Relaxed structures: Ta7Co6

A uniaxial stress strained Ta7Co6 along [0001]. Positive strain is tensile. The atoms and the rest of the lattice relaxed, so that the only stress is the imposed one.

Ta7Co6 (R-3m), +1% uniaxial strain along [0001], relaxed in r2SCAN (VASP):
{"group": "R-3m", "cell": {"a": 4.921, "c": 26.297}, "sites": [["Co", "18h", 0.0076, 0.5038, 0.4116], ["Ta", "3a", 0, 0, 0], ["Ta", "6c", 0, 0, 0.1663], ["Ta", "6c", 0, 0, 0.346], ["Ta", "6c", 0, 0, 0.4498]]}

Ta7Co6 (R-3m), +1% uniaxial strain along [0001], relaxed in PBEsol (GPAW):
{"group": "R-3m", "cell": {"a": 4.896, "c": 26.26}, "sites": [["Co", "18h", 0.0071, 0.5036, 0.4118], ["Ta", "3a", 0, 0, 0], ["Ta", "6c", 0, 0, 0.1662], ["Ta", "6c", 0, 0, 0.3462], ["Ta", "6c", 0, 0, 0.4499]]}

Ta7Co6 (R-3m), +2% uniaxial strain along [0001], relaxed in r2SCAN (VASP):
{"group": "R-3m", "cell": {"a": 4.908, "c": 26.558}, "sites": [["Co", "18h", 0.0075, 0.5037, 0.4116], ["Ta", "3a", 0, 0, 0], ["Ta", "6c", 0, 0, 0.1663], ["Ta", "6c", 0, 0, 0.3464], ["Ta", "6c", 0, 0, 0.4499]]}

Ta7Co6 (R-3m), +2% uniaxial strain along [0001], relaxed in PBEsol (GPAW):
{"group": "R-3m", "cell": {"a": 4.883, "c": 26.52}, "sites": [["Co", "18h", 0.007, 0.5035, 0.4117], ["Ta", "3a", 0, 0, 0], ["Ta", "6c", 0, 0, 0.1662], ["Ta", "6c", 0, 0, 0.3465], ["Ta", "6c", 0, 0, 0.4499]]}

Ta7Co6 (R-3m), +3% uniaxial strain along [0001], relaxed in r2SCAN (VASP):
{"group": "R-3m", "cell": {"a": 4.896, "c": 26.818}, "sites": [["Co", "18h", 0.0074, 0.5037, 0.4115], ["Ta", "3a", 0, 0, 0], ["Ta", "6c", 0, 0, 0.1664], ["Ta", "6c", 0, 0, 0.3467], ["Ta", "6c", 0, 0, 0.4499]]}

Ta7Co6 (R-3m), +3% uniaxial strain along [0001], relaxed in PBEsol (GPAW):
{"group": "R-3m", "cell": {"a": 4.871, "c": 26.78}, "sites": [["Co", "18h", 0.0068, 0.5034, 0.4116], ["Ta", "3a", 0, 0, 0], ["Ta", "6c", 0, 0, 0.1663], ["Ta", "6c", 0, 0, 0.3468], ["Ta", "6c", 0, 0, 0.45]]}

Ta7Co6 (R-3m), +3% uniaxial strain along [0001], other dimensions held, relaxed in r2SCAN (VASP):
{"group": "R-3m", "cell": {"a": 4.935, "c": 26.818}, "sites": [["Co", "18h", 0.0074, 0.5037, 0.4116], ["Ta", "3a", 0, 0, 0], ["Ta", "6c", 0, 0, 0.1664], ["Ta", "6c", 0, 0, 0.3463], ["Ta", "6c", 0, 0, 0.4498]]}

Ta7Co6 (R-3m), +3% uniaxial strain along [0001], other dimensions held, relaxed in PBEsol (GPAW):
{"group": "R-3m", "cell": {"a": 4.909, "c": 26.78}, "sites": [["Co", "18h", 0.0068, 0.5034, 0.4117], ["Ta", "3a", 0, 0, 0], ["Ta", "6c", 0, 0, 0.1663], ["Ta", "6c", 0, 0, 0.3464], ["Ta", "6c", 0, 0, 0.4499]]}
